Relaxed structures: ZrNbCu2Si4

One point defect at a time was put into ZrNbCu2Si4: Cu-on-Si antisite (next to 4 Cu and 4 Zr); Cu vacancy; Si-on-Cu antisite. The perfect cell has 32 atoms. Its lattice was held, and the atoms relaxed.

ZrNbCu2Si4 (P4mm), relaxed in PBEsol:
{"group": "P4mm", "cell": {"a": 3.611, "c": 8.853}, "sites": [["Cu", "2c", 0, 0.5, 0.2743], ["Nb", "1b", 0.5, 0.5, 0.5382], ["Si", "1a", 0, 0, 0.4517], ["Si", "1b", 0.5, 0.5, 0.0978], ["Si", "2c", 0, 0.5, 0.7624], ["Zr", "1a", 0, 0, 0.0012]]}

ZrNbCu2Si4 (P4mm), relaxed in r2SCAN+rVV10:
{"group": "P4mm", "cell": {"a": 3.617, "c": 8.925}, "sites": [["Cu", "2c", 0, 0.5, 0.2747], ["Nb", "1b", 0.5, 0.5, 0.538], ["Si", "1a", 0, 0, 0.4498], ["Si", "1b", 0.5, 0.5, 0.1011], ["Si", "2c", 0, 0.5, 0.7615], ["Zr", "1a", 0, 0, 0.0009]]}

A neutral Cu-on-Si antisite (next to 4 Cu and 4 Zr) in ZrNbCu2Si4 (P4mm), 32-atom cell, relaxed in r2SCAN:
{"group": "I4mm", "cell": {"a": 7.247, "c": 17.912}, "sites": [["Cu", "2a", 0, 0, 0.7052], ["Cu", "8d", 0, 0.2483, 0.613], ["Cu", "8d", 0, 0.2506, 0.1114], ["Nb", "2a", 0, 0, 0.4814], ["Nb", "2a", 0, 0, 0.9802], ["Nb", "4b", 0, 0.5, 0.4803], ["Si", "2a", 0, 0, 0.1967], ["Si", "4b", 0, 0.5, 0.1985], ["Si", "8c", 0.2489, 0.2489, 0.5252], ["Si", "8d", 0, 0.2492, 0.8686], ["Si", "8d", 0, 0.2507, 0.3699], ["Zr", "8c", 0.2452, 0.2452, 0.2504]]}

A neutral Cu-on-Si antisite (next to 4 Cu and 4 Zr) in ZrNbCu2Si4 (P4mm), 32-atom cell, relaxed in PBEsol:
{"group": "I4mm", "cell": {"a": 7.221, "c": 17.706}, "sites": [["Cu", "2a", 0, 0, 0.708], ["Cu", "8d", 0, 0.2476, 0.6135], ["Cu", "8d", 0, 0.2506, 0.1117], ["Nb", "2a", 0, 0, 0.4813], ["Nb", "2a", 0, 0, 0.9802], ["Nb", "4b", 0, 0.5, 0.4806], ["Si", "2a", 0, 0, 0.1991], ["Si", "4b", 0, 0.5, 0.2003], ["Si", "8c", 0.249, 0.249, 0.5241], ["Si", "8d", 0, 0.2493, 0.868], ["Si", "8d", 0, 0.2506, 0.3693], ["Zr", "8c", 0.2455, 0.2455, 0.2497]]}

A neutral Cu vacancy in ZrNbCu2Si4 (P4mm), 32-atom cell, relaxed in r2SCAN:
{"group": "Imm2", "cell": {"a": 7.247, "b": 7.247, "c": 17.912}, "sites": [["Cu", "2a", 0, 0, 0.3628], ["Cu", "2a", 0, 0, 0.8625], ["Cu", "2b", 0, 0.5, 0.8628], ["Cu", "8e", 0.2494, 0.2515, 0.8623], ["Nb", "4c", 0.2487, 0, 0.2311], ["Nb", "4c", 0.2498, 0, 0.7313], ["Si", "2a", 0, 0, 0.1199], ["Si", "2a", 0, 0, 0.62], ["Si", "2b", 0, 0.5, 0.1191], ["Si", "2b", 0, 0.5, 0.6199], ["Si", "4c", 0.24, 0.5, 0.4428], ["Si", "4c", 0.2491, 0.5, 0.9502], ["Si", "4d", 0, 0.2504, 0.7747], ["Si", "4d", 0, 0.2582, 0.2804], ["Si", "8e", 0.2491, 0.249, 0.1196], ["Zr", "4d", 0, 0.2464, 0.9991], ["Zr", "4d", 0, 0.2497, 0.4995]]}

A neutral Cu vacancy in ZrNbCu2Si4 (P4mm), 32-atom cell, relaxed in PBEsol:
{"group": "Imm2", "cell": {"a": 7.221, "b": 7.221, "c": 17.706}, "sites": [["Cu", "2a", 0, 0, 0.8631], ["Cu", "2b", 0, 0.5, 0.3633], ["Cu", "2b", 0, 0.5, 0.8625], ["Cu", "8e", 0.2492, 0.2483, 0.8626], ["Nb", "4c", 0.2483, 0.5, 0.2313], ["Nb", "4c", 0.2498, 0.5, 0.7314], ["Si", "2a", 0, 0, 0.1185], ["Si", "2a", 0, 0, 0.6195], ["Si", "2b", 0, 0.5, 0.1195], ["Si", "2b", 0, 0.5, 0.6194], ["Si", "4c", 0.2395, 0, 0.4441], ["Si", "4c", 0.249, 0, 0.9521], ["Si", "4d", 0, 0.2411, 0.2797], ["Si", "4d", 0, 0.2495, 0.7735], ["Si", "8e", 0.249, 0.251, 0.1191], ["Zr", "4d", 0, 0.2503, 0.4992], ["Zr", "4d", 0, 0.2541, 0.9987]]}

A neutral Si-on-Cu antisite in ZrNbCu2Si4 (P4mm), 32-atom cell, relaxed in r2SCAN:
32
Lattice="0 7.2466 0 -7.2466 0 0 3.6233 3.6233 8.9558" pbc="T T T"
Zr -7.219 7.247 0.005
Zr -3.651 7.247 0.005
Si -3.622 1.81 2.128
Si -0.001 1.81 2.128
Si -5.435 3.623 2.136
Si -1.812 3.623 2.13
Si -3.622 5.437 2.128
Si -0.001 5.437 2.128
Si -5.435 7.247 2.126
Si -1.812 7.247 2.126
Nb -5.435 1.803 4.142
Nb -1.812 1.832 4.133
Nb -5.435 5.444 4.142
Nb -1.812 5.414 4.133
Si -3.593 7.247 4.83
Si -0.031 7.247 4.83
Si -3.639 3.623 4.948
Si 0.015 3.623 4.948
Cu -1.812 3.623 6.492
Cu 1.812 3.623 6.522
Cu -3.665 5.471 6.497
Cu 0.042 5.471 6.497
Cu -1.812 7.247 6.469
Si 1.812 7.247 6.535
Cu -3.665 9.022 6.497
Cu 0.042 9.022 6.497
Si -1.812 5.45 8.02
Si -1.812 9.043 8.02
Si 1.812 5.388 8.159
Si 1.812 9.105 8.159
Zr -3.628 7.247 8.942
Zr 0.004 7.247 8.942

A neutral Si-on-Cu antisite in ZrNbCu2Si4 (P4mm), 32-atom cell, relaxed in PBEsol:
32
Lattice="0 7.221 0 -7.221 0 0 3.6105 3.6105 8.8531" pbc="T T T"
Si -3.61 1.804 2.094
Si -0.001 1.804 2.094
Si -5.416 3.611 2.103
Si -1.805 3.611 2.095
Si -3.61 5.417 2.094
Si -0.001 5.417 2.094
Si -5.416 7.221 2.095
Si -1.805 7.221 2.091
Nb -5.416 1.795 4.101
Nb -1.805 1.828 4.086
Nb -5.416 5.426 4.101
Nb -1.805 5.393 4.086
Si -3.573 7.221 4.745
Si -0.037 7.221 4.745
Si -3.627 3.611 4.875
Si 0.016 3.611 4.875
Cu -1.805 3.611 6.421
Cu -3.652 5.452 6.427
Cu 0.042 5.452 6.427
Cu -1.805 7.221 6.395
Cu -3.652 8.99 6.427
Cu 0.042 8.99 6.427
Cu 1.805 3.611 6.457
Si 1.805 7.221 6.461
Si -1.805 5.431 7.956
Si -1.805 9.011 7.956
Si 1.805 5.366 8.112
Si 1.805 9.077 8.112
Zr -3.617 7.221 8.832
Zr 0.006 7.221 8.832
Zr -3.581 3.611 8.851
Zr -0.03 3.611 8.851

A neutral Si-on-Cu antisite in ZrNbCu2Si4 (P4mm), 32-atom cell, relaxed in r2SCAN+rVV10:
32
Lattice="0 7.2346 0 -7.2346 0 0 3.6173 3.6173 8.9245" pbc="T T T"
Zr -7.207 0 0.001
Zr -3.645 0 0.001
Si -3.616 1.807 2.119
Si -0.001 1.807 2.119
Si -5.426 3.617 2.127
Si -1.809 3.617 2.121
Si -3.616 5.428 2.119
Si -0.001 5.428 2.119
Si -5.426 7.235 2.117
Si -1.809 7.235 2.117
Nb -5.426 1.799 4.132
Nb -1.809 1.829 4.122
Nb -5.426 5.435 4.132
Nb -1.809 5.405 4.122
Si -3.585 7.235 4.811
Si -0.032 7.235 4.811
Si -3.633 3.617 4.93
Si 0.015 3.617 4.93
Cu -1.809 7.235 6.446
Cu -1.809 3.617 6.47
Cu 1.809 3.617 6.501
Cu -3.658 5.462 6.475
Cu 0.041 5.462 6.475
Si 1.809 7.235 6.51
Cu -3.658 9.008 6.475
Cu 0.041 9.008 6.475
Si -1.809 5.441 7.994
Si -1.809 9.029 7.994
Si 1.809 5.379 8.135
Si 1.809 9.09 8.135
Zr -3.622 7.235 8.908
Zr 0.005 7.235 8.908
